Relaxed structures: NaTiNI

In NaTiNI, every I atom was replaced by Cl or Br. Each began in the structure of NaTiNI, and the atoms and the lattice relaxed within its symmetry.

NaTiNBr (R3m), spin-polarized, relaxed in PBEsol (Quantum ESPRESSO):
{"group": "R3m", "cell": {"a": 3.307, "c": 20.037}, "sites": [["Br", "3a", 0, 0, 0.2401], ["N", "3a", 0, 0, 0.7706], ["Na", "3a", 0, 0, 0.0182], ["Ti", "3a", 0, 0, 0.4712]]}
